Relaxed structures: Ga5Al2Sb7

In Ga5Al2Sb7, one Ga atom in 10 (site 1 of 3) was replaced by Si or In. All runs used one cell of 28 atoms, in which the atoms and the lattice relaxed.

Ga5Al2Sb7 (Imm2), relaxed in r2SCAN:
{"group": "Imm2", "cell": {"a": 4.35, "b": 30.408, "c": 6.141}, "sites": [["Al", "4d", 0, 0.0717, 0.9992], ["Ga", "2b", 0, 0.5, 0.9993], ["Ga", "4d", 0, 0.2146, 0.0003], ["Ga", "4d", 0, 0.3568, 0.9997], ["Sb", "2a", 0, 0, 0.2506], ["Sb", "4d", 0, 0.1434, 0.2509], ["Sb", "4d", 0, 0.2857, 0.2515], ["Sb", "4d", 0, 0.4285, 0.2483]]}

Si substituting for Ga (site 1 of 3) in Ga5Al2Sb7 (Imm2), 1 in 10, relaxed in r2SCAN:
28
Lattice="4.3827 0 6.1359 -4.3681 0 6.1256 -2.1914 -15.2304 -3.068" pbc="T T T"
Sb -2.187 -13.038 -1.531
Al -0.013 -13.06 0.008
Ga 0.001 0 0.05
Sb 0.018 -10.867 1.529
Sb 0.005 -6.534 1.539
Sb 0.005 -2.192 1.537
Ga -2.189 -10.885 3.028
Ga -2.191 -6.548 3.047
Al -2.173 -2.173 3.071
Al 2.178 -2.17 3.076
Sb -2.18 -13.087 4.585
Sb -2.182 -8.722 4.586
Sb 2.197 -8.697 4.607
Sb -2.196 -4.37 4.586
Sb 2.209 -4.363 4.597
Sb -2.195 0 4.645
Sb 2.208 0 4.655
Al 0.018 -13.057 6.139
Ga -4.365 -8.695 6.114
Ga 0.001 -8.682 6.115
Ga -4.368 -4.374 6.124
Ga 0.002 -4.346 6.096
Si 0.003 0 6.117
Sb -0.005 -10.861 7.654
Sb 0.009 -6.508 7.654
Sb 0.011 -2.144 7.653
Ga -2.176 -10.856 9.192
Ga -2.173 -6.535 9.182

Si substituting for Ga (site 1 of 3) in Ga5Al2Sb7 (Imm2), 1 in 10, relaxed in PBEsol:
28
Lattice="4.3564 0 6.1186 -4.3514 0 6.1151 -2.1782 -15.1798 -3.0593" pbc="T T T"
Sb -2.175 -12.988 -1.532
Al -0.014 -13.013 0.011
Ga 0.002 0 0.059
Sb 0.016 -10.825 1.525
Sb 0.003 -6.513 1.536
Sb 0.003 -2.192 1.528
Ga -2.18 -10.851 3.021
Ga -2.181 -6.533 3.041
Al -2.161 -2.17 3.068
Al 2.164 -2.167 3.07
Sb -2.175 -13.042 4.578
Sb -2.176 -8.698 4.577
Sb 2.181 -8.667 4.595
Sb -2.191 -4.363 4.576
Sb 2.195 -4.355 4.584
Sb -2.185 0 4.636
Sb 2.188 0 4.642
Al 0.017 -13.01 6.127
Ga -4.347 -8.664 6.101
Ga -0.003 -8.647 6.1
Ga -4.349 -4.366 6.111
Ga -0.001 -4.329 6.08
Si -0.002 0 6.114
Sb -0.012 -10.817 7.635
Sb 0.002 -6.482 7.636
Sb 0.003 -2.138 7.637
Ga -2.171 -10.814 9.17
Ga -2.168 -6.516 9.16

In substituting for Ga (site 1 of 3) in Ga5Al2Sb7 (Imm2), 1 in 10, relaxed in r2SCAN:
28
Lattice="4.3718 0 6.1641 -4.3721 0 6.1643 -2.1859 -15.2851 -3.0821" pbc="T T T"
Sb -2.186 -13.098 -1.559
Ga -0.001 -8.712 0.006
Ga 0 -4.381 0
Sb 0 -2.187 1.524
Sb -0.007 -10.878 1.558
Sb -0.002 -6.545 1.557
Ga 2.185 -10.904 3.082
Ga -2.186 -10.83 3.082
Ga 2.185 -6.573 3.088
Ga -2.185 -6.544 3.089
Al -2.184 -2.226 3.074
Sb -2.275 0 4.541
Sb 2.274 0 4.538
Sb -2.184 -8.693 4.648
Sb 2.184 -8.74 4.639
Sb -2.179 -4.389 4.644
Sb 2.179 -4.407 4.64
Sb -2.186 -12.957 4.655
Al -4.374 -13.051 6.156
Al 0.002 -13.059 6.156
Ga 0.001 -8.741 6.171
Ga 0 -4.455 6.164
In 0 0 6.165
Sb 0.007 -10.896 7.726
Sb 0.002 -6.592 7.73
Sb 0 -2.328 7.738
Al -2.188 -2.234 9.239
Ga -0.001 0 12.315

In substituting for Ga (site 1 of 3) in Ga5Al2Sb7 (Imm2), 1 in 10, relaxed in PBEsol:
28
Lattice="4.3579 0 6.1397 -4.3583 0 6.14 -2.1789 -15.2248 -3.0699" pbc="T T T"
Sb -2.179 -13.046 -1.554
Ga -0.001 -8.676 0.004
Ga -0.001 -4.364 -0.001
Sb -0.001 -2.179 1.516
Sb -0.006 -10.832 1.553
Sb -0.002 -6.519 1.551
Ga 2.178 -10.861 3.069
Ga -2.178 -10.786 3.068
Ga -2.178 -6.518 3.075
Ga 2.178 -6.549 3.073
Al -2.175 -2.217 3.062
Sb -2.267 0 4.527
Sb 2.267 0 4.524
Sb -2.179 -12.905 4.636
Sb -2.177 -8.658 4.63
Sb 2.177 -8.706 4.621
Sb -2.173 -4.373 4.627
Sb 2.173 -4.393 4.623
Al -4.362 -12.999 6.133
Al 0.004 -13.008 6.132
Ga 0.001 -8.707 6.145
Ga 0 -4.439 6.138
In 0 0 6.143
Sb 0.006 -10.851 7.697
Sb 0.002 -6.567 7.7
Sb 0 -2.319 7.706
Al -2.183 -2.226 9.202
Ga -0.001 0 12.268
